Relaxed structures: Li3Cu4NbO8

A uniaxial stress strained Li3Cu4NbO8 along [001]. Positive strain is tensile. Indices refer to the conventional cell of the ordered crystal (C2/m). The atoms and the rest of the lattice relaxed, so that the only stress is the imposed one.

Li3Cu4NbO8 (C2/m), spin-polarized, relaxed in PBEsol (VASP):
{"group": "C2/m", "cell": {"a": 10.84, "b": 5.655, "c": 5.83, "beta": 121.17}, "sites": [["Cu", "2a", 0, 0, 0], ["Cu", "2d", 0, 0.5, 0.5], ["Cu", "4f", 0.25, 0.25, 0.5], ["Li", "2c", 0, 0, 0.5], ["Li", "4e", 0.25, 0.25, 0], ["Nb", "2b", 0, 0.5, 0], ["O", "4i", 0.2111, 0.5, 0.6836], ["O", "4i", 0.2179, 0.5, 0.2349], ["O", "8j", 0.0233, 0.2443, 0.7889]]}

Li3Cu4NbO8 (C2/m), -2.4% uniaxial strain along [001], spin-polarized, relaxed in PBEsol (VASP):
{"group": "C2/m", "cell": {"a": 10.867, "b": 5.681, "c": 5.69, "beta": 120.3}, "sites": [["Cu", "2a", 0, 0, 0], ["Cu", "2d", 0, 0.5, 0.5], ["Cu", "4f", 0.25, 0.25, 0.5], ["Li", "2c", 0, 0, 0.5], ["Li", "4e", 0.25, 0.25, 0], ["Nb", "2b", 0, 0.5, 0], ["O", "4i", 0.2113, 0.5, 0.687], ["O", "4i", 0.2154, 0.5, 0.2304], ["O", "8j", 0.0227, 0.2432, 0.7854]]}

Li3Cu4NbO8 (C2/m), -1.2% uniaxial strain along [001], spin-polarized, relaxed in PBEsol (VASP):
{"group": "C2/m", "cell": {"a": 10.857, "b": 5.666, "c": 5.76, "beta": 120.74}, "sites": [["Cu", "2a", 0, 0, 0], ["Cu", "2d", 0, 0.5, 0.5], ["Cu", "4f", 0.25, 0.25, 0.5], ["Li", "2c", 0, 0, 0.5], ["Li", "4e", 0.25, 0.25, 0], ["Nb", "2b", 0, 0.5, 0], ["O", "4i", 0.2111, 0.5, 0.6852], ["O", "4i", 0.2166, 0.5, 0.2326], ["O", "8j", 0.023, 0.2437, 0.7871]]}

Li3Cu4NbO8 (C2/m), +1.2% uniaxial strain along [001], spin-polarized, relaxed in PBEsol (VASP):
{"group": "C2/m", "cell": {"a": 10.837, "b": 5.642, "c": 5.899, "beta": 121.59}, "sites": [["Cu", "2a", 0, 0, 0], ["Cu", "2d", 0, 0.5, 0.5], ["Cu", "4f", 0.25, 0.25, 0.5], ["Li", "2c", 0, 0, 0.5], ["Li", "4e", 0.25, 0.25, 0], ["Nb", "2b", 0, 0.5, 0], ["O", "4i", 0.2108, 0.5, 0.6816], ["O", "4i", 0.2189, 0.5, 0.2371], ["O", "8j", 0.0236, 0.2448, 0.7909]]}

Li3Cu4NbO8 (C2/m), +2.4% uniaxial strain along [001], spin-polarized, relaxed in PBEsol (VASP):
{"group": "C2/m", "cell": {"a": 10.813, "b": 5.636, "c": 5.969, "beta": 122.03}, "sites": [["Cu", "2a", 0, 0, 0], ["Cu", "2d", 0, 0.5, 0.5], ["Cu", "4f", 0.25, 0.25, 0.5], ["Li", "2c", 0, 0, 0.5], ["Li", "4e", 0.25, 0.25, 0], ["Nb", "2b", 0, 0.5, 0], ["O", "4i", 0.211, 0.5, 0.68], ["O", "4i", 0.2204, 0.5, 0.2398], ["O", "8j", 0.024, 0.2452, 0.7931]]}

Li3Cu4NbO8 (C2/m), +2.4% uniaxial strain along [001], other dimensions held, spin-polarized, relaxed in PBEsol (VASP):
{"group": "C2/m", "cell": {"a": 10.91, "b": 5.655, "c": 5.969, "beta": 121.78}, "sites": [["Cu", "2a", 0, 0, 0], ["Cu", "2d", 0, 0.5, 0.5], ["Cu", "4f", 0.25, 0.25, 0.5], ["Li", "2c", 0, 0, 0.5], ["Li", "4e", 0.25, 0.25, 0], ["Nb", "2b", 0, 0.5, 0], ["O", "4i", 0.2091, 0.5, 0.6773], ["O", "4i", 0.2181, 0.5, 0.2387], ["O", "8j", 0.0242, 0.2452, 0.7939]]}
